Relaxed structures: La2Pt3Hg3

In La2Pt3Hg3, every Hg atom was replaced by Zn, Ag, Cd or In. Each began in the structure of La2Pt3Hg3, and the atoms and the lattice relaxed within its symmetry.

La2Pt3Hg3 (Amm2), relaxed in PBEsol (GPAW):
{"group": "Amm2", "cell": {"a": 4.569, "b": 6.04, "c": 12.861}, "sites": [["Hg", "2a", 0, 0, 0.1255], ["Hg", "4e", 0.5, 0.2353, 0.5584], ["La", "2a", 0, 0, 0.7218], ["La", "2b", 0.5, 0, 0.3194], ["Pt", "2b", 0.5, 0, 0.8705], ["Pt", "4d", 0, 0.2495, 0.923]]}

La2Pt3Hg3 (Amm2), relaxed in LDA (VASP):
{"group": "Amm2", "cell": {"a": 4.543, "b": 5.988, "c": 12.691}, "sites": [["Hg", "2a", 0, 0, 0.1269], ["Hg", "4e", 0.5, 0.2358, 0.5593], ["La", "2a", 0, 0, 0.7198], ["La", "2b", 0.5, 0, 0.3192], ["Pt", "2b", 0.5, 0, 0.8696], ["Pt", "4d", 0, 0.2494, 0.923]]}

La2Pt3Hg3 (Amm2), relaxed in optB88-vdW (SIESTA):
{"group": "Amm2", "cell": {"a": 4.663, "b": 6.155, "c": 12.433}, "sites": [["Hg", "2a", 0, 0, 0.1236], ["Hg", "4e", 0.5, 0.2339, 0.5635], ["La", "2a", 0, 0, 0.7157], ["La", "2b", 0.5, 0, 0.3162], ["Pt", "2b", 0.5, 0, 0.8693], ["Pt", "4d", 0, 0.2395, 0.4241]]}

La2Pt3Zn3 (Amm2), relaxed in PBEsol (GPAW):
{"group": "Amm2", "cell": {"a": 4.452, "b": 5.837, "c": 12.068}, "sites": [["La", "2a", 0, 0, 0.7086], ["La", "2b", 0.5, 0, 0.3105], ["Pt", "2b", 0.5, 0, 0.8778], ["Pt", "4d", 0, 0.2404, 0.4388], ["Zn", "2a", 0, 0, 0.1108], ["Zn", "4e", 0.5, 0.2445, 0.5573]]}

La2Pt3Zn3 (Amm2), relaxed in LDA (VASP):
{"group": "Amm2", "cell": {"a": 4.416, "b": 5.788, "c": 11.953}, "sites": [["La", "2a", 0, 0, 0.7076], ["La", "2b", 0.5, 0, 0.3103], ["Pt", "2b", 0.5, 0, 0.8773], ["Pt", "4d", 0, 0.2406, 0.439], ["Zn", "2a", 0, 0, 0.1114], ["Zn", "4e", 0.5, 0.2449, 0.5578]]}

La2Pt3Zn3 (Amm2), relaxed in optB88-vdW (SIESTA):
{"group": "Amm2", "cell": {"a": 4.54, "b": 6.015, "c": 11.861}, "sites": [["La", "2a", 0, 0, 0.7007], ["La", "2b", 0.5, 0, 0.3154], ["Pt", "2b", 0.5, 0, 0.8686], ["Pt", "4d", 0, 0.2405, 0.4397], ["Zn", "2a", 0, 0, 0.1162], ["Zn", "4e", 0.5, 0.2355, 0.0598]]}

La2Pt3Ag3 (Amm2), relaxed in PBEsol (GPAW):
{"group": "Amm2", "cell": {"a": 4.549, "b": 5.789, "c": 12.47}, "sites": [["Ag", "2a", 0, 0, 0.1182], ["Ag", "4e", 0.5, 0.2433, 0.5639], ["La", "2a", 0, 0, 0.7116], ["La", "2b", 0.5, 0, 0.3172], ["Pt", "2b", 0.5, 0, 0.8729], ["Pt", "4d", 0, 0.2462, 0.4262]]}

La2Pt3Ag3 (Amm2), relaxed in LDA (VASP):
{"group": "Amm2", "cell": {"a": 4.512, "b": 5.74, "c": 12.326}, "sites": [["Ag", "2a", 0, 0, 0.1189], ["Ag", "4e", 0.5, 0.2439, 0.5643], ["La", "2a", 0, 0, 0.7099], ["La", "2b", 0.5, 0, 0.3169], ["Pt", "2b", 0.5, 0, 0.8722], ["Pt", "4d", 0, 0.246, 0.4267]]}

La2Pt3Ag3 (Amm2), relaxed in optB88-vdW (SIESTA):
{"group": "Amm2", "cell": {"a": 4.625, "b": 5.905, "c": 12.515}, "sites": [["Ag", "2a", 0, 0, 0.1188], ["Ag", "4e", 0.5, 0.2427, 0.5653], ["La", "2a", 0, 0, 0.7123], ["La", "2b", 0.5, 0, 0.3171], ["Pt", "2b", 0.5, 0, 0.8703], ["Pt", "4d", 0, 0.242, 0.4254]]}

La2Pt3Cd3 (Amm2), relaxed in PBEsol (GPAW):
{"group": "Amm2", "cell": {"a": 4.583, "b": 5.932, "c": 12.941}, "sites": [["Cd", "2a", 0, 0, 0.1118], ["Cd", "4e", 0.5, 0.2356, 0.5577], ["La", "2a", 0, 0, 0.7287], ["La", "2b", 0.5, 0, 0.3164], ["Pt", "2b", 0.5, 0, 0.8754], ["Pt", "4d", 0, 0.2416, 0.4262]]}

La2Pt3Cd3 (Amm2), relaxed in LDA (VASP):
{"group": "Amm2", "cell": {"a": 4.551, "b": 5.882, "c": 12.832}, "sites": [["Cd", "2a", 0, 0, 0.1127], ["Cd", "4e", 0.5, 0.2357, 0.5583], ["La", "2a", 0, 0, 0.728], ["La", "2b", 0.5, 0, 0.3164], ["Pt", "2b", 0.5, 0, 0.8746], ["Pt", "4d", 0, 0.2416, 0.4258]]}

La2Pt3Cd3 (Amm2), relaxed in optB88-vdW (SIESTA):
{"group": "Amm2", "cell": {"a": 4.662, "b": 6.066, "c": 12.887}, "sites": [["Cd", "2a", 0, 0, 0.1134], ["Cd", "4e", 0.5, 0.2358, 0.5597], ["La", "2a", 0, 0, 0.7273], ["La", "2b", 0.5, 0, 0.3159], ["Pt", "2b", 0.5, 0, 0.8727], ["Pt", "4d", 0, 0.2375, 0.4257]]}

La2Pt3In3 (Amm2), relaxed in PBEsol (GPAW):
{"group": "Amm2", "cell": {"a": 4.584, "b": 6.158, "c": 12.718}, "sites": [["In", "2a", 0, 0, 0.1166], ["In", "4e", 0.5, 0.2304, 0.5551], ["La", "2a", 0, 0, 0.7258], ["La", "2b", 0.5, 0, 0.3147], ["Pt", "2b", 0.5, 0, 0.8769], ["Pt", "4d", 0, 0.2475, 0.428]]}

La2Pt3In3 (Amm2), relaxed in LDA (VASP):
{"group": "Amm2", "cell": {"a": 4.55, "b": 6.102, "c": 12.654}, "sites": [["In", "2a", 0, 0, 0.1169], ["In", "4e", 0.5, 0.2304, 0.5553], ["La", "2a", 0, 0, 0.7258], ["La", "2b", 0.5, 0, 0.3147], ["Pt", "2b", 0.5, 0, 0.8764], ["Pt", "4d", 0, 0.2468, 0.4278]]}

La2Pt3In3 (Amm2), relaxed in optB88-vdW (SIESTA):
{"group": "Amm2", "cell": {"a": 4.671, "b": 6.321, "c": 12.787}, "sites": [["In", "2a", 0, 0, 0.1169], ["In", "4e", 0.5, 0.2299, 0.5566], ["La", "2a", 0, 0, 0.7279], ["La", "2b", 0.5, 0, 0.3149], ["Pt", "2b", 0.5, 0, 0.8752], ["Pt", "4d", 0, 0.2404, 0.426]]}

La2Pt3Ag3 (Amm2), held on the lattice of La2Pt3Hg3, relaxed in r2SCAN (VASP):
{"group": "Amm2", "cell": {"a": 4.573, "b": 6.167, "c": 13.107}, "sites": [["Ag", "2a", 0, 0, 0.1094], ["Ag", "4e", 0.5, 0.2384, 0.5618], ["La", "2a", 0, 0, 0.7234], ["La", "2b", 0.5, 0, 0.3221], ["Pt", "2b", 0.5, 0, 0.8768], ["Pt", "4d", 0, 0.244, 0.4224]]}

La2Pt3Ag3 (Amm2), held on the lattice of La2Pt3Hg3, relaxed in PBEsol (GPAW):
{"group": "Amm2", "cell": {"a": 4.569, "b": 6.04, "c": 12.859}, "sites": [["Ag", "2a", 0, 0, 0.1135], ["Ag", "4e", 0.5, 0.2424, 0.5614], ["La", "2a", 0, 0, 0.7173], ["La", "2b", 0.5, 0, 0.3221], ["Pt", "2b", 0.5, 0, 0.8754], ["Pt", "4d", 0, 0.2498, 0.9244]]}

La2Pt3Ag3 (Amm2), held on the lattice of La2Pt3Hg3, relaxed in LDA (VASP):
{"group": "Amm2", "cell": {"a": 4.541, "b": 5.987, "c": 12.699}, "sites": [["Ag", "2a", 0, 0, 0.114], ["Ag", "4e", 0.5, 0.2436, 0.562], ["La", "2a", 0, 0, 0.7155], ["La", "2b", 0.5, 0, 0.3218], ["Pt", "2b", 0.5, 0, 0.8748], ["Pt", "4d", 0, 0.2496, 0.425]]}

La2Pt3Ag3 (Amm2), held on the lattice of La2Pt3Hg3, relaxed in optB88-vdW (SIESTA):
{"group": "Amm2", "cell": {"a": 4.661, "b": 6.155, "c": 12.44}, "sites": [["Ag", "2a", 0, 0, 0.1156], ["Ag", "4e", 0.5, 0.2438, 0.5662], ["La", "2a", 0, 0, 0.7134], ["La", "2b", 0.5, 0, 0.3197], ["Pt", "2b", 0.5, 0, 0.8712], ["Pt", "4d", 0, 0.2401, 0.4239]]}
